FeNiZnPb (P4mm)

This crystal was built from FeNiHgPb (P4mm; itself made from NiAl by substitution) by replacing Hg by Zn.

PBEsol: plane-wave DFT (VASP), gave the structure
PET-OMat-S: machine-learned potential, relaxed for itself

Computing times, on virtual CPUs of a shared Intel Xeon server
Method | k-points | One run
PBEsol (VASP) | 12×12×6 | 2.8 min on 1 CPU
PET-OMat-S | n/a | under 1 s on 1 CPU
One run is the wall time to compute the 4-atom cell from scratch, at fixed geometry with those k-points, plus any analysis of its bands, orbitals and charges, which differs between methods.

A machine-learned potential finds that this structure, once disturbed, distorts and gains at least 115 meV per atom. The Fermi velocity is from interpolated bands, which at times puts it 10 to 20% too low. The density of states is a broadened average over interpolated bands, and can be 20% or more from the value at the Fermi level itself. Bulk FeNiZnPb was computed with parallel spins. At its relaxed geometry under PBEsol, the lower of two antiparallel starts ends within 15 meV per magnetic atom, so the true order is left open.

The crystal is tetragonal (P4mm). Its primitive cell in fractional coordinates:
a, b, c = 3.05, 3.05, 6.474 Å; α, β, γ = 90°, 90°, 90°
Fe 0 0 0.5486
Ni 0 0 0.9516
Zn 0.5 0.5 0.7627
Pb 0.5 0.5 0.2371

Property | PBEsol | PET-OMat-S
Formation energy (eV/atom) | 0.278 | 0.284
Spin moment per atom (μB) | 0.65 | n/a
Volume per atom (Å³) | 15.06 | 16.03
Density of states at E_F (states/eV per atom) | 0.85 | n/a
Mean Fermi velocity (10⁵ m/s) | 2.4 | n/a

It has no band gap in PBEsol, and the states at the Fermi level are mainly Fe d and Ni d.

At 0 K, PET-OMat-S finds almost no stiffness against one strain. In PBEsol it is unstable against its elements.